Relaxed structures: Ga5As2Sb3

Biaxial strain was applied to Ga5As2Sb3 in the (0001) plane. Positive strain is tensile. Indices refer to the conventional cell of the ordered crystal (R3m). On the cubic axes of the simpler crystal in which As and Sb aren't told apart, (0001) is of the type {111}. The atoms and the rest of the lattice relaxed, so that the only stress is the imposed one.

Ga5As2Sb3 (R3m), -2% biaxial strain in the (0001) plane, relaxed in PBEsol (VASP):
{"group": "R3m", "cell": {"a": 4.119, "c": 51.88}, "sites": [["As", "3a", 0, 0, 0.4522], ["As", "3a", 0, 0, 0.8476], ["Ga", "3a", 0, 0, 0.002], ["Ga", "3a", 0, 0, 0.1954], ["Ga", "3a", 0, 0, 0.4051], ["Ga", "3a", 0, 0, 0.5989], ["Ga", "3a", 0, 0, 0.8001], ["Sb", "3a", 0, 0, 0.0526], ["Sb", "3a", 0, 0, 0.2465], ["Sb", "3a", 0, 0, 0.6495]]}

Ga5As2Sb3 (R3m), -1% biaxial strain in the (0001) plane, relaxed in PBEsol (VASP):
{"group": "R3m", "cell": {"a": 4.161, "c": 51.622}, "sites": [["As", "3a", 0, 0, 0.4523], ["As", "3a", 0, 0, 0.8477], ["Ga", "3a", 0, 0, 0.0019], ["Ga", "3a", 0, 0, 0.1953], ["Ga", "3a", 0, 0, 0.4049], ["Ga", "3a", 0, 0, 0.5987], ["Ga", "3a", 0, 0, 0.8], ["Sb", "3a", 0, 0, 0.0527], ["Sb", "3a", 0, 0, 0.2467], ["Sb", "3a", 0, 0, 0.6497]]}

Ga5As2Sb3 (R3m), +1% biaxial strain in the (0001) plane, relaxed in PBEsol (VASP):
{"group": "R3m", "cell": {"a": 4.245, "c": 51.107}, "sites": [["As", "3a", 0, 0, 0.4524], ["As", "3a", 0, 0, 0.848], ["Ga", "3a", 0, 0, 0.0015], ["Ga", "3a", 0, 0, 0.1952], ["Ga", "3a", 0, 0, 0.4045], ["Ga", "3a", 0, 0, 0.5984], ["Ga", "3a", 0, 0, 0.7998], ["Sb", "3a", 0, 0, 0.053], ["Sb", "3a", 0, 0, 0.2472], ["Sb", "3a", 0, 0, 0.6501]]}

Ga5As2Sb3 (R3m), +2% biaxial strain in the (0001) plane, relaxed in PBEsol (VASP):
{"group": "R3m", "cell": {"a": 4.287, "c": 50.851}, "sites": [["As", "3a", 0, 0, 0.4525], ["As", "3a", 0, 0, 0.8481], ["Ga", "3a", 0, 0, 0.0013], ["Ga", "3a", 0, 0, 0.1951], ["Ga", "3a", 0, 0, 0.4043], ["Ga", "3a", 0, 0, 0.5983], ["Ga", "3a", 0, 0, 0.7996], ["Sb", "3a", 0, 0, 0.0532], ["Sb", "3a", 0, 0, 0.2474], ["Sb", "3a", 0, 0, 0.6502]]}

Ga5As2Sb3 (R3m), +2% biaxial strain in the (0001) plane, other dimensions held, relaxed in PBEsol (VASP):
{"group": "R3m", "cell": {"a": 4.287, "c": 51.371}, "sites": [["As", "3a", 0, 0, 0.4523], ["As", "3a", 0, 0, 0.848], ["Ga", "3a", 0, 0, 0.0014], ["Ga", "3a", 0, 0, 0.1952], ["Ga", "3a", 0, 0, 0.4044], ["Ga", "3a", 0, 0, 0.5984], ["Ga", "3a", 0, 0, 0.7997], ["Sb", "3a", 0, 0, 0.0531], ["Sb", "3a", 0, 0, 0.2473], ["Sb", "3a", 0, 0, 0.6502]]}
